Relaxed structures: Ti2Pt2GeSi

The amount of Hf in Ti2Pt2GeSi was varied, by putting it in place of one Ti atom (site 1 of 4) in cells of 36 and 12 atoms. In each cell the atoms and the lattice relaxed.

Ti2Pt2GeSi (R3m), relaxed in HSE06 (our DFT code):
{"group": "R3m", "cell": {"a": 4.163, "c": 40.822}, "sites": [["Ge", "3a", 0, 0, 0.0006], ["Ge", "3a", 0, 0, 0.2497], ["Pt", "3a", 0, 0, 0.0638], ["Pt", "3a", 0, 0, 0.3126], ["Pt", "3a", 0, 0, 0.5611], ["Pt", "3a", 0, 0, 0.8124], ["Si", "3a", 0, 0, 0.4995], ["Si", "3a", 0, 0, 0.7504], ["Ti", "3a", 0, 0, 0.1254], ["Ti", "3a", 0, 0, 0.3757], ["Ti", "3a", 0, 0, 0.6246], ["Ti", "3a", 0, 0, 0.8743]]}

Ti2Pt2GeSi (R3m), relaxed in LDA (VASP):
{"group": "R3m", "cell": {"a": 4.135, "c": 40.554}, "sites": [["Ge", "3a", 0, 0, 0.7503], ["Ge", "3a", 0, 0, 0.9994], ["Pt", "3a", 0, 0, 0.1876], ["Pt", "3a", 0, 0, 0.439], ["Pt", "3a", 0, 0, 0.6874], ["Pt", "3a", 0, 0, 0.9361], ["Si", "3a", 0, 0, 0.2496], ["Si", "3a", 0, 0, 0.5005], ["Ti", "3a", 0, 0, 0.1257], ["Ti", "3a", 0, 0, 0.3754], ["Ti", "3a", 0, 0, 0.6244], ["Ti", "3a", 0, 0, 0.8746]]}

Ti2Pt2GeSi (R3m), relaxed in HISS (our DFT code):
{"group": "R3m", "cell": {"a": 4.149, "c": 40.683}, "sites": [["Ge", "3a", 0, 0, 0.0005], ["Ge", "3a", 0, 0, 0.2497], ["Pt", "3a", 0, 0, 0.0638], ["Pt", "3a", 0, 0, 0.3126], ["Pt", "3a", 0, 0, 0.5611], ["Pt", "3a", 0, 0, 0.8124], ["Si", "3a", 0, 0, 0.4996], ["Si", "3a", 0, 0, 0.7504], ["Ti", "3a", 0, 0, 0.1254], ["Ti", "3a", 0, 0, 0.3756], ["Ti", "3a", 0, 0, 0.6246], ["Ti", "3a", 0, 0, 0.8743]]}

Hf substituting for Ti (site 1 of 4) in Ti2Pt2GeSi (R3m), 8.33% Hf, relaxed in HSE06 (our DFT code):
36
Lattice="0 -7.2335 0 6.2644 -3.6167 0 -2.0881 1.2056 13.6504" pbc="T T T"
Pt 2.088 -6.028 0.861
Pt 0 -2.411 0.919
Pt 4.176 -2.411 0.861
Ti 0 -4.823 1.737
Ti 4.176 -4.822 1.737
Ti 2.089 -1.205 1.737
Ge 2.088 -6.028 3.434
Ge 4.176 -2.411 3.434
Ge 0 -2.411 3.464
Pt 2.092 -8.437 4.331
Pt 0 -4.827 4.331
Pt 4.172 -4.82 4.33
Ti 4.177 -7.232 5.146
Ti 2.087 -3.616 5.146
Ti 0 -0.002 5.146
Si 0 -4.823 6.84
Si 4.176 -4.822 6.841
Si 2.089 -1.205 6.84
Pt 4.176 -7.231 7.671
Pt 2.09 -3.618 7.671
Pt -0.002 -0.001 7.671
Ti 4.176 -9.64 8.501
Ti 2.084 -6.03 8.501
Ti 0.004 -2.414 8.501
Si 4.176 -7.227 10.191
Si 2.094 -3.62 10.191
Si -0.005 -0.003 10.191
Pt 4.176 -9.586 11.012
Pt 2.037 -6.057 11.012
Pt 0.051 -2.441 11.012
Ti 0 -4.822 11.914
Hf 4.176 -4.822 11.922
Ti 2.088 -1.206 11.914
Ge 4.176 -9.626 13.644
Ge 2.072 -6.037 13.644
Ge 0.016 -2.42 13.644

Hf substituting for Ti (site 1 of 4) in Ti2Pt2GeSi (R3m), 8.33% Hf, relaxed in PBEsol (our DFT code):
36
Lattice="0 -7.2206 0 6.2532 -3.6103 0 -2.0843 1.2034 13.6271" pbc="T T T"
Pt 2.084 -6.017 0.859
Pt 0 -2.407 0.912
Pt 4.169 -2.407 0.859
Ti 2.086 -8.423 1.734
Ti 0 -4.815 1.734
Ti 4.168 -4.813 1.734
Ge 2.084 -6.017 3.427
Ge 4.169 -2.407 3.427
Ge 0 -2.407 3.456
Pt 2.088 -8.422 4.325
Pt 0 -4.818 4.325
Pt 4.165 -4.812 4.325
Ti 4.17 -7.22 5.135
Ti 2.084 -3.61 5.135
Ti 0 -0.002 5.135
Si 0 -4.814 6.829
Si 4.168 -4.813 6.83
Si 2.085 -1.203 6.829
Pt 4.169 -7.219 7.658
Pt 2.086 -3.611 7.658
Pt -0.001 -0.001 7.658
Ti 4.169 -9.624 8.486
Ti 2.081 -6.019 8.486
Ti 0.003 -2.409 8.486
Si 4.169 -7.215 10.175
Si 2.089 -3.613 10.175
Si -0.005 -0.003 10.175
Pt 4.169 -9.574 10.993
Pt 2.039 -6.044 10.993
Pt 0.046 -2.433 10.993
Ti 0 -4.814 11.898
Hf 4.169 -4.814 11.904
Ti 2.084 -1.203 11.898
Ge 4.169 -9.609 13.62
Ge 2.069 -6.026 13.62
Ge 0.016 -2.416 13.62

Hf substituting for Ti (site 1 of 4) in Ti2Pt2GeSi (R3m), 8.33% Hf, relaxed in r2SCAN (our DFT code):
36
Lattice="0 -7.2538 0 6.282 -3.6269 0 -2.094 1.209 13.6903" pbc="T T T"
Pt 2.094 -6.045 0.863
Pt 0 -2.418 0.917
Pt 4.188 -2.418 0.863
Ti 2.095 -8.462 1.742
Ti 0 -4.837 1.742
Ti 4.187 -4.835 1.742
Ge 2.094 -6.045 3.443
Ge 4.188 -2.418 3.443
Ge 0 -2.418 3.472
Pt 2.098 -8.461 4.346
Pt 0 -4.84 4.346
Pt 4.184 -4.834 4.345
Ti 4.189 -7.253 5.16
Ti 2.093 -3.626 5.16
Ti 0 -0.002 5.16
Si 0 -4.836 6.86
Si 4.187 -4.836 6.861
Si 2.095 -1.209 6.86
Pt 4.188 -7.252 7.694
Pt 2.095 -3.628 7.694
Pt -0.002 -0.001 7.694
Ti 4.188 -9.667 8.526
Ti 2.09 -6.047 8.526
Ti 0.004 -2.42 8.526
Si 4.188 -7.249 10.223
Si 2.098 -3.629 10.223
Si -0.004 -0.003 10.223
Pt 4.188 -9.618 11.044
Pt 2.047 -6.072 11.044
Pt 0.047 -2.445 11.044
Ti 0 -4.836 11.95
Hf 4.188 -4.836 11.958
Ti 2.094 -1.209 11.95
Ge 4.188 -9.654 13.684
Ge 2.078 -6.054 13.684
Ge 0.016 -2.427 13.684

Hf substituting for Ti (site 1 of 4) in Ti2Pt2GeSi (R3m), 8.33% Hf, relaxed in HISS (our DFT code):
36
Lattice="0.0011 -7.2095 0.0006 6.2453 -3.6057 0.0013 -2.0797 1.2007 13.6006" pbc="T T T"
Pt 2.083 -6.008 0.859
Pt 0.001 -2.403 0.92
Pt 4.164 -2.404 0.859
Ti 0.001 -4.807 1.73
Ti 4.164 -4.807 1.731
Ti 2.082 -1.202 1.73
Ge 2.083 -6.009 3.423
Ge 4.164 -2.404 3.423
Ge 0.001 -2.404 3.454
Pt 2.088 -8.409 4.314
Pt 0.001 -4.811 4.314
Pt 4.16 -4.805 4.313
Ti 4.166 -7.209 5.126
Ti 2.082 -3.605 5.126
Ti 0 -0.002 5.125
Si 2.085 -8.412 6.816
Si 0.002 -4.808 6.815
Si 4.164 -4.807 6.817
Pt 4.166 -7.208 7.644
Pt 2.085 -3.607 7.644
Pt -0.001 -0.002 7.643
Ti 4.166 -9.608 8.472
Ti 2.079 -6.012 8.471
Ti 0.006 -2.407 8.471
Si 4.166 -7.203 10.157
Si 2.091 -3.61 10.156
Si -0.005 -0.005 10.155
Pt 4.166 -9.553 10.975
Pt 2.031 -6.04 10.974
Pt 0.055 -2.435 10.973
Ti 0.002 -4.807 11.87
Hf 4.166 -4.808 11.882
Ti 2.084 -1.203 11.87
Ge 4.167 -9.597 13.597
Ge 2.069 -6.018 13.596
Ge 0.017 -2.413 13.596

Hf substituting for Ti (site 1 of 4) in Ti2Pt2GeSi (R3m), 25% Hf, relaxed in HSE06 (our DFT code):
12
Lattice="-2.1005 3.6383 0 -2.1005 -3.6383 0 0 -2.4255 13.7394" pbc="T T T"
Ge -2.101 -3.638 0.035
Pt -2.101 1.213 0.945
Ti -2.101 -1.213 1.78
Ge -2.101 1.213 3.503
Pt -2.101 -1.213 4.369
Ti -2.101 -3.638 5.176
Si -2.101 -1.213 6.877
Pt -2.101 -3.638 7.695
Ti -2.101 1.213 8.525
Si -2.101 -3.638 10.206
Pt -2.101 1.213 11.02
Hf -2.101 -1.213 12

Hf substituting for Ti (site 1 of 4) in Ti2Pt2GeSi (R3m), 25% Hf, relaxed in PBEsol (our DFT code):
12
Lattice="-2.0958 3.63 0 -2.0958 -3.63 0 0 -2.42 13.713" pbc="T T T"
Ge -2.096 -3.63 0.035
Pt -2.096 1.21 0.936
Ti -2.096 -1.21 1.775
Ge -2.096 1.21 3.492
Pt -2.096 -1.21 4.361
Ti -2.096 -3.63 5.164
Si -2.096 -1.21 6.864
Pt -2.096 -3.63 7.681
Ti -2.096 1.21 8.507
Si -2.096 -3.63 10.188
Pt -2.096 1.21 11.005
Hf -2.096 -1.21 11.983

Hf substituting for Ti (site 1 of 4) in Ti2Pt2GeSi (R3m), 25% Hf, relaxed in r2SCAN (our DFT code):
12
Lattice="-2.1054 3.6467 0 -2.1054 -3.6467 0 0 -2.4312 13.7754" pbc="T T T"
Ge -2.105 -3.647 0.035
Pt -2.105 1.216 0.941
Ti -2.105 -1.216 1.783
Ge -2.105 1.216 3.507
Pt -2.105 -1.216 4.382
Ti -2.105 -3.647 5.189
Si -2.105 -1.216 6.894
Pt -2.105 -3.647 7.718
Ti -2.105 1.216 8.548
Si -2.105 -3.647 10.237
Pt -2.105 1.216 11.054
Hf -2.105 -1.216 12.034

Hf substituting for Ti (site 1 of 4) in Ti2Pt2GeSi (R3m), 25% Hf, relaxed in LDA (VASP):
12
Lattice="-2.0845 3.6105 0 -2.0845 -3.6105 0 0 -2.407 13.6368" pbc="T T T"
Ge -2.085 -3.611 0.034
Pt -2.085 1.204 0.927
Ti -2.085 -1.204 1.763
Ge -2.085 1.204 3.471
Pt -2.085 -1.204 4.337
Ti -2.085 -3.611 5.134
Si -2.085 -1.204 6.827
Pt -2.085 -3.611 7.639
Ti -2.085 1.204 8.461
Si -2.085 -3.611 10.133
Pt -2.085 1.204 10.95
Hf -2.085 -1.204 11.917

Hf substituting for Ti (site 1 of 4) in Ti2Pt2GeSi (R3m), 25% Hf, relaxed in HISS (our DFT code):
12
Lattice="-2.0939 3.6268 0 -2.0939 -3.6268 0 0 -2.4178 13.6918" pbc="T T T"
Ge -2.094 -3.627 0.033
Pt -2.094 1.209 0.944
Ti -2.094 -1.209 1.775
Ge -2.094 1.209 3.492
Pt -2.094 -1.209 4.351
Ti -2.094 -3.627 5.158
Si -2.094 -1.209 6.852
Pt -2.094 -3.627 7.668
Ti -2.094 1.209 8.497
Si -2.094 -3.627 10.173
Pt -2.094 1.209 10.98
Hf -2.094 -1.209 11.958
